Relaxed structures: Sr4Te3

Hydrostatic pressure was applied to Sr4Te3. The atoms and the lattice relaxed at each pressure.

Sr4Te3 (R-3m), relaxed in optB88-vdW (Quantum ESPRESSO):
{"group": "R-3m", "cell": {"a": 4.648, "c": 45.625}, "sites": [["Sr", "6c", 0, 0, 0.1289], ["Sr", "6c", 0, 0, 0.3759], ["Te", "3a", 0, 0, 0], ["Te", "6c", 0, 0, 0.2475]]}

Sr4Te3 (R-3m), relaxed in r2SCAN+rVV10 (our DFT code):
{"group": "R-3m", "cell": {"a": 4.644, "c": 45.814}, "sites": [["Sr", "6c", 0, 0, 0.128], ["Sr", "6c", 0, 0, 0.3756], ["Te", "3a", 0, 0, 0], ["Te", "6c", 0, 0, 0.2481]]}

Sr4Te3 (R-3m), relaxed in r2SCAN-L (VASP):
{"group": "R-3m", "cell": {"a": 4.657, "c": 45.813}, "sites": [["Sr", "6c", 0, 0, 0.1283], ["Sr", "6c", 0, 0, 0.3758], ["Te", "3a", 0, 0, 0], ["Te", "6c", 0, 0, 0.2479]]}

Sr4Te3 (R-3m), relaxed in LC-ωPBE (our DFT code):
{"group": "R-3m", "cell": {"a": 4.642, "c": 45.796}, "sites": [["Sr", "6c", 0, 0, 0.1281], ["Sr", "6c", 0, 0, 0.3758], ["Te", "3a", 0, 0, 0], ["Te", "6c", 0, 0, 0.2482]]}

Sr4Te3 (R-3m), at 0.5 GPa, relaxed in r2SCAN (our DFT code):
{"group": "R-3m", "cell": {"a": 4.645, "c": 45.792}, "sites": [["Sr", "6c", 0, 0, 0.1282], ["Sr", "6c", 0, 0, 0.3757], ["Te", "3a", 0, 0, 0], ["Te", "6c", 0, 0, 0.2479]]}

Sr4Te3 (R-3m), at 0.5 GPa, relaxed in PBEsol (our DFT code):
{"group": "R-3m", "cell": {"a": 4.57, "c": 45.084}, "sites": [["Sr", "6c", 0, 0, 0.1284], ["Sr", "6c", 0, 0, 0.3757], ["Te", "3a", 0, 0, 0], ["Te", "6c", 0, 0, 0.2476]]}

Sr4Te3 (R-3m), at 0.5 GPa, relaxed in r2SCAN+rVV10 (our DFT code):
{"group": "R-3m", "cell": {"a": 4.616, "c": 45.575}, "sites": [["Sr", "6c", 0, 0, 0.1283], ["Sr", "6c", 0, 0, 0.3757], ["Te", "3a", 0, 0, 0], ["Te", "6c", 0, 0, 0.2479]]}

Sr4Te3 (R-3m), at 0.5 GPa, relaxed in r2SCAN-L (VASP):
{"group": "R-3m", "cell": {"a": 4.628, "c": 45.568}, "sites": [["Sr", "6c", 0, 0, 0.1286], ["Sr", "6c", 0, 0, 0.3759], ["Te", "3a", 0, 0, 0], ["Te", "6c", 0, 0, 0.2477]]}

Sr4Te3 (R-3m), at 0.5 GPa, relaxed in HSE06 (our DFT code):
{"group": "R-3m", "cell": {"a": 4.639, "c": 45.621}, "sites": [["Sr", "6c", 0, 0, 0.1286], ["Sr", "6c", 0, 0, 0.3759], ["Te", "3a", 0, 0, 0], ["Te", "6c", 0, 0, 0.2477]]}

Sr4Te3 (R-3m), at 0.5 GPa, relaxed in LC-ωPBE (our DFT code):
{"group": "R-3m", "cell": {"a": 4.614, "c": 45.566}, "sites": [["Sr", "6c", 0, 0, 0.1284], ["Sr", "6c", 0, 0, 0.3759], ["Te", "3a", 0, 0, 0], ["Te", "6c", 0, 0, 0.248]]}

Sr4Te3 (R-3m), at 1 GPa, relaxed in r2SCAN (our DFT code):
{"group": "R-3m", "cell": {"a": 4.618, "c": 45.562}, "sites": [["Sr", "6c", 0, 0, 0.1285], ["Sr", "6c", 0, 0, 0.3758], ["Te", "3a", 0, 0, 0], ["Te", "6c", 0, 0, 0.2477]]}

Sr4Te3 (R-3m), at 1 GPa, relaxed in PBEsol (our DFT code):
{"group": "R-3m", "cell": {"a": 4.544, "c": 44.854}, "sites": [["Sr", "6c", 0, 0, 0.1288], ["Sr", "6c", 0, 0, 0.3758], ["Te", "3a", 0, 0, 0], ["Te", "6c", 0, 0, 0.2474]]}

Sr4Te3 (R-3m), at 1 GPa, relaxed in r2SCAN+rVV10 (our DFT code):
{"group": "R-3m", "cell": {"a": 4.591, "c": 45.341}, "sites": [["Sr", "6c", 0, 0, 0.1286], ["Sr", "6c", 0, 0, 0.3758], ["Te", "3a", 0, 0, 0], ["Te", "6c", 0, 0, 0.2477]]}

Sr4Te3 (R-3m), at 1 GPa, relaxed in r2SCAN-L (VASP):
{"group": "R-3m", "cell": {"a": 4.602, "c": 45.342}, "sites": [["Sr", "6c", 0, 0, 0.1289], ["Sr", "6c", 0, 0, 0.376], ["Te", "3a", 0, 0, 0], ["Te", "6c", 0, 0, 0.2475]]}

Sr4Te3 (R-3m), at 1 GPa, relaxed in HSE06 (our DFT code):
{"group": "R-3m", "cell": {"a": 4.611, "c": 45.385}, "sites": [["Sr", "6c", 0, 0, 0.1289], ["Sr", "6c", 0, 0, 0.376], ["Te", "3a", 0, 0, 0], ["Te", "6c", 0, 0, 0.2475]]}

Sr4Te3 (R-3m), at 1 GPa, relaxed in LC-ωPBE (our DFT code):
{"group": "R-3m", "cell": {"a": 4.588, "c": 45.351}, "sites": [["Sr", "6c", 0, 0, 0.1287], ["Sr", "6c", 0, 0, 0.376], ["Te", "3a", 0, 0, 0], ["Te", "6c", 0, 0, 0.2478]]}

Sr4Te3 (R-3m), at 1.5 GPa, relaxed in r2SCAN (our DFT code):
{"group": "R-3m", "cell": {"a": 4.593, "c": 45.339}, "sites": [["Sr", "6c", 0, 0, 0.1288], ["Sr", "6c", 0, 0, 0.3759], ["Te", "3a", 0, 0, 0], ["Te", "6c", 0, 0, 0.2475]]}

Sr4Te3 (R-3m), at 1.5 GPa, relaxed in PBEsol (our DFT code):
{"group": "R-3m", "cell": {"a": 4.52, "c": 44.646}, "sites": [["Sr", "6c", 0, 0, 0.1291], ["Sr", "6c", 0, 0, 0.376], ["Te", "3a", 0, 0, 0], ["Te", "6c", 0, 0, 0.2472]]}

Sr4Te3 (R-3m), at 1.5 GPa, relaxed in r2SCAN+rVV10 (our DFT code):
{"group": "R-3m", "cell": {"a": 4.566, "c": 45.14}, "sites": [["Sr", "6c", 0, 0, 0.1289], ["Sr", "6c", 0, 0, 0.3759], ["Te", "3a", 0, 0, 0], ["Te", "6c", 0, 0, 0.2475]]}

Sr4Te3 (R-3m), at 1.5 GPa, relaxed in r2SCAN-L (VASP):
{"group": "R-3m", "cell": {"a": 4.577, "c": 45.129}, "sites": [["Sr", "6c", 0, 0, 0.1292], ["Sr", "6c", 0, 0, 0.3761], ["Te", "3a", 0, 0, 0], ["Te", "6c", 0, 0, 0.2473]]}

Sr4Te3 (R-3m), at 1.5 GPa, relaxed in HSE06 (our DFT code):
{"group": "R-3m", "cell": {"a": 4.586, "c": 45.163}, "sites": [["Sr", "6c", 0, 0, 0.1292], ["Sr", "6c", 0, 0, 0.3761], ["Te", "3a", 0, 0, 0], ["Te", "6c", 0, 0, 0.2473]]}

Sr4Te3 (R-3m), at 1.5 GPa, relaxed in LC-ωPBE (our DFT code):
{"group": "R-3m", "cell": {"a": 4.566, "c": 45.123}, "sites": [["Sr", "6c", 0, 0, 0.129], ["Sr", "6c", 0, 0, 0.3761], ["Te", "3a", 0, 0, 0], ["Te", "6c", 0, 0, 0.2476]]}

Sr4Te3 (R-3m), at 2 GPa, relaxed in r2SCAN (our DFT code):
{"group": "R-3m", "cell": {"a": 4.569, "c": 45.131}, "sites": [["Sr", "6c", 0, 0, 0.129], ["Sr", "6c", 0, 0, 0.376], ["Te", "3a", 0, 0, 0], ["Te", "6c", 0, 0, 0.2473]]}

Sr4Te3 (R-3m), at 2 GPa, relaxed in PBEsol (our DFT code):
{"group": "R-3m", "cell": {"a": 4.497, "c": 44.451}, "sites": [["Sr", "6c", 0, 0, 0.1294], ["Sr", "6c", 0, 0, 0.3761], ["Te", "3a", 0, 0, 0], ["Te", "6c", 0, 0, 0.247]]}

Sr4Te3 (R-3m), at 2 GPa, relaxed in optB88-vdW (Quantum ESPRESSO):
{"group": "R-3m", "cell": {"a": 4.545, "c": 44.717}, "sites": [["Sr", "6c", 0, 0, 0.1301], ["Sr", "6c", 0, 0, 0.3763], ["Te", "3a", 0, 0, 0], ["Te", "6c", 0, 0, 0.2466]]}

Sr4Te3 (R-3m), at 2 GPa, relaxed in r2SCAN+rVV10 (our DFT code):
{"group": "R-3m", "cell": {"a": 4.543, "c": 44.946}, "sites": [["Sr", "6c", 0, 0, 0.1292], ["Sr", "6c", 0, 0, 0.376], ["Te", "3a", 0, 0, 0], ["Te", "6c", 0, 0, 0.2473]]}

Sr4Te3 (R-3m), at 2 GPa, relaxed in r2SCAN-L (VASP):
{"group": "R-3m", "cell": {"a": 4.554, "c": 44.935}, "sites": [["Sr", "6c", 0, 0, 0.1294], ["Sr", "6c", 0, 0, 0.3762], ["Te", "3a", 0, 0, 0], ["Te", "6c", 0, 0, 0.2471]]}

Sr4Te3 (R-3m), at 2 GPa, relaxed in HSE06 (our DFT code):
{"group": "R-3m", "cell": {"a": 4.562, "c": 44.96}, "sites": [["Sr", "6c", 0, 0, 0.1295], ["Sr", "6c", 0, 0, 0.3762], ["Te", "3a", 0, 0, 0], ["Te", "6c", 0, 0, 0.2471]]}

Sr4Te3 (R-3m), at 2 GPa, relaxed in LC-ωPBE (our DFT code):
{"group": "R-3m", "cell": {"a": 4.543, "c": 44.934}, "sites": [["Sr", "6c", 0, 0, 0.1293], ["Sr", "6c", 0, 0, 0.3762], ["Te", "3a", 0, 0, 0], ["Te", "6c", 0, 0, 0.2474]]}
